Relaxed structures: Zn2SnSiO6

In Zn2SnSiO6, one Si atom in 4 was replaced by Al, Ga or Ge. All runs used one cell of 40 atoms, in which the atoms and the lattice relaxed.

Zn2SnSiO6 (P21/c), relaxed in PBEsol (VASP):
{"group": "P2_1/c", "cell": {"a": 5.057, "b": 5.129, "c": 8.957, "beta": 123.87}, "sites": [["O", "4e", 0.0912, 0.7043, 0.4318], ["O", "4e", 0.2414, 0.1677, 0.4426], ["O", "4e", 0.3471, 0.5691, 0.2311], ["Si", "2c", 0, 0, 0.5], ["Sn", "2b", 0.5, 0, 0], ["Zn", "4e", 0.2507, 0.5356, 0.7523]]}

Al substituting for Si in Zn2SnSiO6 (P21/c), 1 in 4, relaxed in PBEsol (VASP):
40
Lattice="-5.078 5.1518 0.0366 -5.0648 -5.1386 0.0123 -0.0353 0.0178 7.4757" pbc="T T T"
Si -5.068 -2.566 0.018
Sn -7.607 0.01 0.037
Sn -2.536 0.003 0.012
Si -5.075 2.579 0.031
O -3.545 -3.419 0.44
O -4.282 -1.048 0.528
O -3.583 1.707 0.475
O -4.263 4.097 0.555
O -5.668 -2.938 1.738
O -5.692 2.224 1.741
Zn -5.079 -4.96 1.9
Zn -7.617 -2.386 1.873
Zn -2.555 -2.359 1.876
O -1.936 -0.371 1.944
Zn -5.072 0.2 1.923
O -7.036 -0.358 2.037
O -3.41 1.603 3.228
O -4.115 -0.893 3.282
O -8.406 1.543 3.271
O -9.154 -0.801 3.374
Sn -5.086 -2.557 3.756
Si -7.625 0.019 3.775
Al -2.553 0.012 3.75
Sn -5.092 2.588 3.768
O -6.095 0.838 4.175
O -0.991 0.918 4.219
O -1.697 -1.579 4.272
O -6.843 -1.505 4.278
O -8.213 0.395 5.513
Zn -5.092 -0.155 5.613
O -3.171 0.395 5.557
Zn -2.552 2.384 5.624
Zn -5.113 4.976 5.614
Zn -7.632 2.424 5.676
O -4.503 -2.176 5.775
O -4.493 2.952 5.796
O -5.889 -4.067 6.985
O -5.921 1.079 6.982
O -6.626 -1.695 7.073
O -6.601 3.469 7.062

Ga substituting for Si in Zn2SnSiO6 (P21/c), 1 in 4, spin-polarized, relaxed in PBEsol (VASP):
40
Lattice="-5.1005 5.1682 0.0544 -5.078 -5.1457 -0.0068 -0.0343 0.0447 7.5072" pbc="T T T"
Si -5.084 -2.567 0.009
Sn -7.634 0.017 0.036
Sn -2.545 0.006 0.012
Si -5.095 2.59 0.039
O -3.547 -3.417 0.413
O -4.303 -1.047 0.504
O -3.607 1.704 0.493
O -4.275 4.108 0.563
O -5.677 -2.946 1.74
Zn -7.626 -2.372 1.835
O -5.71 2.237 1.75
Zn -5.076 -4.959 1.871
Zn -2.553 -2.374 1.863
O -1.911 -0.4 1.912
Zn -5.11 0.218 1.886
O -7.071 -0.347 2.04
O -4.176 -0.879 3.24
O -3.412 1.689 3.24
O -8.432 1.561 3.278
O -9.192 -0.766 3.39
Sn -5.101 -2.545 3.762
Si -7.651 0.039 3.789
Ga -2.562 0.028 3.766
Sn -5.112 2.612 3.793
O -6.11 0.845 4.188
O -1.712 -1.633 4.291
O -6.87 -1.483 4.301
O -0.948 0.935 4.291
O -8.231 0.425 5.538
O -3.213 0.456 5.619
Zn -5.125 -0.131 5.653
Zn -2.57 2.43 5.668
Zn -7.676 2.45 5.744
Zn -5.114 5.006 5.699
O -4.525 -2.144 5.784
O -4.514 2.987 5.835
O -5.898 -4.043 7.02
O -5.948 1.117 7.022
O -6.654 -1.672 7.111
O -6.617 3.52 7.092

Ge substituting for Si in Zn2SnSiO6 (P21/c), 1 in 4, relaxed in PBEsol (VASP):
40
Lattice="-5.0874 5.1547 0.0384 -5.0749 -5.1422 0.0045 -0.0309 0.0247 7.4775" pbc="T T T"
Si -5.078 -2.568 0.013
Sn -7.622 0.009 0.032
Sn -2.541 0.003 0.011
Si -5.084 2.58 0.03
O -3.561 -3.435 0.422
O -4.273 -1.053 0.514
O -3.575 1.709 0.458
O -4.272 4.102 0.532
O -5.672 -2.93 1.744
Zn -7.62 -2.365 1.841
Zn -2.543 -2.41 1.84
O -5.679 2.228 1.751
Zn -5.043 -4.948 1.883
Zn -5.107 0.204 1.861
O -1.916 -0.384 1.961
O -7.053 -0.345 2.034
O -3.375 1.616 3.227
O -4.142 -0.854 3.269
O -8.445 1.541 3.259
O -9.159 -0.828 3.358
Ge -2.556 0.015 3.749
Sn -5.093 -2.556 3.752
Si -7.637 0.022 3.771
Sn -5.1 2.593 3.769
O -6.115 0.871 4.184
O -0.97 0.885 4.23
O -1.737 -1.585 4.272
O -6.83 -1.497 4.283
O -8.221 0.388 5.508
O -3.196 0.415 5.538
Zn -5.144 -0.163 5.621
Zn -7.654 2.408 5.7
Zn -2.569 2.441 5.659
Zn -5.093 4.981 5.676
O -4.515 -2.181 5.759
O -4.52 2.957 5.786
O -5.914 -4.058 6.989
O -5.927 1.084 7.005
O -6.626 -1.676 7.081
O -6.624 3.476 7.079
